Relaxed structures: Sn5BiSe6

In Sn5BiSe6, one Sn atom in 20 (site 3 of 3) was replaced by Al, In or Pb. All runs used one cell of 48 atoms, in which the atoms and the lattice relaxed.

Sn5BiSe6 (C2/m), relaxed in PBEsol:
{"group": "C2/m", "cell": {"a": 7.155, "b": 12.426, "c": 7.553, "beta": 108.57}, "sites": [["Bi", "2a", 0, 0, 0], ["Se", "4i", 0.2479, 0, 0.7473], ["Se", "8j", 0.2491, 0.1661, 0.2499], ["Sn", "2d", 0, 0.5, 0.5], ["Sn", "4g", 0, 0.3333, 0], ["Sn", "4h", 0, 0.1657, 0.5]]}

Al substituting for Sn (site 3 of 3) in Sn5BiSe6 (C2/m), 1 in 20, relaxed in r2SCAN (doubtful: the cells may differ in a second way, such as a distortion that only some of them made, so their differences needn't come from the stated change):
48
Lattice="-6.1785 6.9032 6.829 -6.1785 -6.9032 6.829 8.2606 6.9032 6.6334" pbc="T T T"
Sn -1.257 2.207 3.42
Se -0.172 4.875 4.993
Se -3.762 -2.063 5.091
Se -0.018 0.364 5.072
Se -3.708 2.478 5.15
Sn 4.745 4.545 6.71
Sn 1.093 2.265 6.766
Bi -2.513 -0.036 6.88
Sn -2.675 4.232 7.066
Bi -5.898 6.919 7.158
Se -4.996 -4.362 8.375
Se 2.234 4.84 8.42
Se -1.51 7.268 8.439
Se -1.355 -2.029 8.518
Se 5.986 6.933 8.548
Se -4.896 0.17 8.609
Se -1.636 2.104 8.636
Se -4.879 3.84 8.756
Sn -7.575 -0.173 10.118
Sn 3.367 2.214 10.072
Sn -0.158 4.61 10.077
Sn 3.367 6.776 10.072
Sn -0.27 9.11 10.091
Sn -3.853 -2.171 10.17
Sn -0.131 -0.173 10.222
Al -3.853 1.992 10.17
Sn -3.853 6.442 10.17
Sn -7.548 4.61 10.264
Se -2.827 3.84 11.584
Se 0.747 6.933 11.597
Se -2.81 0.17 11.731
Se -6.07 2.104 11.705
Se 0.923 2.663 11.74
Se -9.906 0.245 11.938
Se -2.71 9.444 11.965
Se 1.096 11.651 11.995
Bi -1.808 6.919 13.183
Sn -5.031 4.232 13.274
Sn 1.988 4.545 13.434
Bi -5.193 -0.036 13.46
Sn -1.46 2.256 13.473
Sn 2.015 9.159 13.501
Sn -8.799 2.265 13.575
Se -0.542 4.747 14.979
Se -3.998 2.478 15.19
Se -3.979 7.149 15.232
Se -0.368 9.566 15.234
Sn -2.812 4.468 16.901

Al substituting for Sn (site 3 of 3) in Sn5BiSe6 (C2/m), 1 in 20, relaxed in PBEsol (doubtful: it relaxed to a cell whose proportions differ from the given one's by over 8%):
48
Lattice="-6.1069 6.3203 6.8594 -6.1069 -6.3203 6.8594 8.4162 6.3203 6.8901" pbc="T T T"
Sn -1.23 2.091 3.41
Se -0.055 0.007 5.124
Se -3.654 2.12 5.132
Se -0.052 4.246 5.148
Se -3.647 -2.089 5.158
Sn -6.069 -2.092 6.892
Bi -2.47 0.017 6.889
Sn -6.111 2.105 6.87
Sn 1.089 2.107 6.898
Sn -2.488 4.198 6.902
Sn 4.748 4.228 6.85
Bi -6.034 6.238 6.938
Se -4.862 -4.217 8.542
Se -1.269 -2.074 8.594
Se 2.325 4.232 8.584
Se -1.267 6.328 8.617
Se 5.989 6.329 8.604
Se -4.831 0.144 8.709
Se -1.429 2.109 8.703
Se -4.812 4.035 8.725
Sn -3.714 -2.065 10.301
Sn -7.339 0.027 10.272
Sn -0.089 0.027 10.329
Al -3.714 2.075 10.301
Sn 3.547 2.099 10.316
Sn -7.351 4.18 10.255
Sn -0.078 4.18 10.346
Sn -3.714 6.267 10.301
Sn 3.547 6.318 10.316
Sn -0.092 8.412 10.332
Se -2.597 0.144 11.892
Se -5.999 2.109 11.898
Se -2.617 4.035 11.876
Se -9.778 0.025 11.999
Se 1.105 6.329 12.028
Se 1.116 10.561 12.049
Se 1.162 2.117 12.102
Se -2.566 8.423 12.059
Bi -4.959 0.017 13.712
Sn -8.517 2.107 13.703
Sn -1.318 2.105 13.731
Sn -4.94 4.198 13.699
Bi -1.395 6.238 13.663
Se -0.128 4.241 15.442
Se -0.174 8.438 15.389
Se -3.774 2.12 15.469
Se -3.758 6.346 15.462
Sn -2.56 4.232 17.175

In substituting for Sn (site 3 of 3) in Sn5BiSe6 (C2/m), 1 in 20, relaxed in r2SCAN (doubtful: the cells may differ in a second way, such as a distortion that only some of them made, so their differences needn't come from the stated change):
48
Lattice="-6.2478 6.4885 6.9687 -6.2478 -6.4885 6.9687 8.5458 6.4885 6.9422" pbc="T T T"
Sn -1.264 2.208 3.478
Se -3.747 -2.211 5.234
Se -0.062 -0.07 5.204
Se -3.787 2.067 5.273
Se -0.042 4.255 5.262
Sn 4.841 4.399 6.929
Bi -6.247 -6.444 6.983
Sn -6.241 -2.089 6.988
Bi -2.548 0.056 6.964
Sn 1.116 2.249 6.973
Sn -6.251 2.278 6.981
Sn -2.56 4.402 6.954
Se -1.265 2.058 8.626
Se -5.096 4.364 8.616
Se -5.119 -4.422 8.742
Se -1.359 -2.233 8.656
Se -5.042 -0.139 8.708
Se 2.347 4.277 8.683
Se -1.339 6.419 8.713
Se 6.062 6.419 8.723
Sn -3.824 -2.084 10.443
Sn -7.54 0.092 10.45
Sn -0.108 0.092 10.436
In -3.824 2.235 10.443
Sn 3.573 2.228 10.43
Sn -7.543 4.422 10.442
Sn -0.105 4.422 10.445
Sn -3.824 6.573 10.443
Sn 3.573 6.564 10.43
Sn -0.136 8.696 10.439
Se 1.073 2.078 12.116
Se 1.083 6.419 12.137
Se -2.529 8.555 12.144
Se -10.025 -0.1 12.152
Se -2.607 -0.139 12.179
Se 1.101 10.745 12.196
Se -6.383 2.058 12.26
Se -2.553 4.364 12.27
Bi -5.1 0.056 13.923
Sn -8.764 2.249 13.914
Sn -1.398 2.278 13.905
Sn -5.088 4.402 13.932
Bi -1.401 6.533 13.904
Se -3.861 2.067 15.613
Se -0.203 4.257 15.633
Se -3.871 6.389 15.703
Se -0.176 8.567 15.713
Sn -2.675 4.399 17.399

In substituting for Sn (site 3 of 3) in Sn5BiSe6 (C2/m), 1 in 20, relaxed in PBEsol:
48
Lattice="-6.1474 6.3411 6.8786 -6.1474 -6.3411 6.8786 8.473 6.3411 6.9102" pbc="T T T"
Sn -1.249 2.106 3.443
Se -3.698 -2.103 5.162
Se -0.042 0.001 5.157
Se -3.709 2.103 5.185
Se -0.032 4.233 5.182
Sn -6.147 -2.108 6.892
Bi -2.492 0.007 6.893
Sn -6.152 2.117 6.896
Sn 1.152 2.118 6.906
Sn -2.49 4.224 6.889
Sn 4.818 4.233 6.889
Bi -6.138 6.335 6.891
Se -4.984 -4.238 8.626
Se -1.298 -2.108 8.599
Se -4.961 -0.049 8.589
Se -1.238 2.097 8.562
Se 2.369 4.238 8.619
Se -4.97 4.274 8.57
Se -1.287 6.342 8.623
Se 6.027 6.341 8.65
Sn -3.738 -2.095 10.33
Sn -7.395 0.009 10.317
Sn -0.082 0.009 10.343
In -3.738 2.127 10.33
Sn 3.572 2.104 10.346
Sn -7.403 4.238 10.322
Sn -0.074 4.238 10.337
Sn 3.572 6.344 10.346
Sn -3.738 6.358 10.33
Sn -0.08 8.447 10.337
Se -9.852 -0.011 12.021
Se 1.109 2.099 12.03
Se 1.117 6.341 12.041
Se -2.493 8.444 12.034
Se -2.516 -0.049 12.07
Se -6.239 2.097 12.098
Se -2.507 4.274 12.089
Se 1.131 10.572 12.067
Bi -4.985 0.007 13.767
Sn -8.629 2.118 13.754
Sn -1.325 2.117 13.763
Sn -4.987 4.224 13.771
Bi -1.339 6.335 13.768
Se -3.768 2.103 15.474
Se -0.135 4.231 15.502
Se -3.773 6.33 15.517
Se -0.113 8.44 15.54
Sn -2.576 4.238 17.224

Pb substituting for Sn (site 3 of 3) in Sn5BiSe6 (C2/m), 1 in 20, relaxed in r2SCAN (doubtful: the cells may differ in a second way, such as a distortion that only some of them made, so their differences needn't come from the stated change):
48
Lattice="-6.1828 6.4145 7.0978 -6.1828 -6.4145 7.0978 8.4547 6.4145 7.0721" pbc="T T T"
Sn -1.259 2.176 3.545
Se -3.709 -2.184 5.345
Se -0.071 -0.062 5.281
Se -3.722 2.064 5.341
Se -0.042 4.224 5.346
Bi -2.525 0.036 7.085
Sn 1.15 2.213 7.08
Sn -2.525 4.339 7.084
Sn 4.806 4.335 7.089
Se -1.345 -2.191 8.831
Se -1.297 2.058 8.816
Se 2.321 4.231 8.831
Se -5.023 4.27 8.801
Se -5.02 -4.346 8.879
Se -4.974 -0.094 8.874
Se -1.316 6.353 8.895
Se 6.004 6.355 8.893
Sn -3.785 -2.08 10.637
Sn -0.118 0.058 10.622
Pb -3.785 2.181 10.637
Sn 3.534 2.168 10.624
Sn -7.447 4.36 10.646
Sn -0.124 4.36 10.628
Sn -3.785 6.486 10.637
Sn 3.534 6.479 10.624
Sn -0.129 8.59 10.631
Sn -7.452 0.058 10.652
Se -9.911 -0.065 12.37
Se -2.596 -0.094 12.4
Se 1.079 2.064 12.383
Se 1.064 6.355 12.356
Se -2.55 8.483 12.395
Se 1.091 10.646 12.422
Se -6.273 2.058 12.458
Se -2.547 4.27 12.474
Bi -5.046 0.036 14.189
Bi 2.255 0.067 14.154
Sn -8.72 2.213 14.194
Sn -1.393 2.218 14.186
Sn -5.045 4.339 14.19
Sn 2.261 4.335 14.159
Bi -1.371 6.481 14.193
Sn 2.277 8.632 14.16
Se -3.848 2.064 15.933
Se -0.207 4.231 15.924
Se -3.842 6.349 16.002
Se -0.194 8.479 15.963
Sn -2.649 4.346 17.722

Pb substituting for Sn (site 3 of 3) in Sn5BiSe6 (C2/m), 1 in 20, relaxed in PBEsol:
48
Lattice="-6.1226 6.3062 6.9572 -6.1226 -6.3062 6.9572 8.4422 6.3062 6.9927" pbc="T T T"
Sn -1.245 2.096 3.487
Se -3.68 -2.096 5.224
Se -0.042 -0.001 5.211
Se -3.681 2.092 5.232
Se -0.03 4.206 5.238
Bi -2.483 -0.002 6.962
Sn -6.121 2.103 6.955
Sn 1.182 2.103 6.965
Sn -2.481 4.209 6.962
Sn 4.815 4.196 6.996
Bi 1.161 6.304 6.979
Se -4.947 -4.212 8.707
Se -1.292 -2.1 8.703
Se -4.937 -0.04 8.693
Se -1.248 2.092 8.673
Se -4.949 4.247 8.669
Se 2.359 4.21 8.717
Se -1.279 6.305 8.73
Se 6.004 6.307 8.755
Sn -3.722 -2.097 10.449
Sn -7.363 -0.006 10.448
Pb -3.722 2.1 10.449
Sn -7.363 4.225 10.449
Sn -0.081 4.225 10.449
Sn -3.722 6.315 10.449
Sn -0.081 -0.006 10.45
Sn 3.56 2.092 10.467
Sn 3.56 6.308 10.467
Sn -0.076 8.402 10.454
Se -9.812 -0.004 12.154
Se -2.507 -0.04 12.206
Se -6.197 2.092 12.225
Se 1.113 2.089 12.188
Se -2.495 4.247 12.23
Se 1.117 6.307 12.179
Se -2.498 8.401 12.191
Se 1.128 10.514 12.205
Bi 2.303 0.022 13.933
Sn -8.627 2.103 13.933
Sn -1.324 2.103 13.943
Sn -4.964 4.209 13.936
Sn 2.306 4.196 13.938
Bi -1.305 6.329 13.958
Se -3.764 2.092 15.667
Se -0.13 4.207 15.686
Se -3.755 6.302 15.702
Se -0.115 8.395 15.703
Sn -2.562 4.214 17.424
